Relaxed structures: InSb3Te6

Shear strain was applied to InSb3Te6 between [001] and [010]. The strain is the decrease of the right angle between them, in hundredths of a radian. Indices refer to the conventional cell of the ordered crystal (Cm). Only the atoms relaxed in the strained cells.

InSb3Te6 (Cm), relaxed in r2SCAN+D3(BJ) (VASP):
{"group": "Cm", "cell": {"a": 20.704, "b": 4.28, "c": 7.366, "beta": 97.31}, "sites": [["In", "2a", 0.0943, 0, 0.6969], ["Sb", "2a", 0.0984, 0.5, 0.1971], ["Sb", "2a", 0.4029, 0.5, 0.3014], ["Sb", "2a", 0.4068, 0, 0.8009], ["Te", "2a", 0.0009, 0, 0.9968], ["Te", "2a", 0.0024, 0.5, 0.5084], ["Te", "2a", 0.1729, 0.5, 0.8874], ["Te", "2a", 0.1773, 0, 0.3963], ["Te", "2a", 0.3217, 0.5, 0.6069], ["Te", "2a", 0.3224, 0, 0.1079]]}

InSb3Te6 (Cm), +1.8% shear strain between [001] and [010], relaxed in r2SCAN+D3(BJ) (VASP):
10
Lattice="0.0386 4.2793 0 7.3657 0.0661 -0.0063 -1.3436 -2.1516 -10.2692" pbc="T T T"
Sb 4.823 0.053 -8.361
Sb 1.174 2.167 -8.276
Te -0.059 0.02 -6.621
Te 3.638 2.188 -6.613
Te 2.449 -0.005 -3.643
Te 6.097 2.19 -3.557
Sb 1.21 2.137 -2.021
In 4.885 0.048 -1.941
Te 3.756 2.162 -0.053
Te 7.378 4.334 -0.026

InSb3Te6 (Cm), +1.8% shear strain between [001] and [010], relaxed in PBE+D3(BJ) (VASP):
10
Lattice="0.0385 4.2815 0 7.3483 0.0662 0.002 -1.3517 -2.1527 -9.8851" pbc="T T T"
Sb 4.807 0.048 -7.953
Sb 1.154 2.161 -7.932
Te -0.07 0.018 -6.234
Te 3.62 2.185 -6.21
Te 2.421 0.001 -3.648
Te 6.099 2.193 -3.567
In 4.866 0.051 -1.952
Sb 1.214 2.143 -1.975
Te 3.744 2.162 -0.045
Te 7.366 4.339 -0.012

InSb3Te6 (Cm), +3.6% shear strain between [001] and [010], relaxed in r2SCAN+D3(BJ) (VASP):
10
Lattice="0.0772 4.2793 -0.0001 7.3657 0.1323 -0.0063 -1.3629 -2.1636 -10.2692" pbc="T T T"
Sb 4.825 0.107 -8.359
Sb 1.196 2.193 -8.278
Te -0.061 0.039 -6.622
Te 3.655 2.235 -6.612
Te 2.447 -0.01 -3.641
Te 6.118 2.24 -3.558
Sb 1.23 2.136 -2.019
In 4.887 0.098 -1.945
Te 3.772 2.182 -0.052
Te 7.414 4.389 -0.025

InSb3Te6 (Cm), +3.6% shear strain between [001] and [010], relaxed in PBE+D3(BJ) (VASP):
10
Lattice="0.077 4.2815 0 7.3483 0.1323 0.002 -1.3709 -2.1647 -9.8852" pbc="T T T"
Sb 4.808 0.097 -7.952
Sb 1.174 2.182 -7.933
Te -0.071 0.035 -6.235
Te 3.639 2.23 -6.21
Te 2.419 0.003 -3.647
Te 6.12 2.245 -3.568
In 4.868 0.1 -1.955
Sb 1.233 2.145 -1.974
Te 3.761 2.184 -0.044
Te 7.404 4.397 -0.011

InSb3Te6 (Cm), +5.4% shear strain between [001] and [010], relaxed in r2SCAN+D3(BJ) (VASP):
10
Lattice="0.1158 4.2793 -0.0001 7.3657 0.1984 -0.0063 -1.3822 -2.1755 -10.2692" pbc="T T T"
Sb 4.83 0.162 -8.357
Sb 1.221 2.222 -8.28
Te -0.065 0.056 -6.623
Te 3.673 2.283 -6.61
Te 2.444 -0.016 -3.638
Te 6.139 2.29 -3.561
In 4.893 0.149 -1.951
Sb 1.251 2.135 -2.016
Te 3.785 2.201 -0.051
Te 7.449 4.443 -0.024

InSb3Te6 (Cm), +5.4% shear strain between [001] and [010], relaxed in PBE+D3(BJ) (VASP):
10
Lattice="0.1155 4.2815 0 7.3483 0.1985 0.002 -1.3902 -2.1767 -9.8852" pbc="T T T"
Sb 4.81 0.147 -7.951
Sb 1.197 2.203 -7.935
Te -0.073 0.051 -6.236
Te 3.658 2.274 -6.209
Te 2.416 0.004 -3.644
Te 6.141 2.296 -3.57
In 4.871 0.151 -1.96
Sb 1.253 2.148 -1.971
Te 3.775 2.204 -0.043
Te 7.442 4.455 -0.01
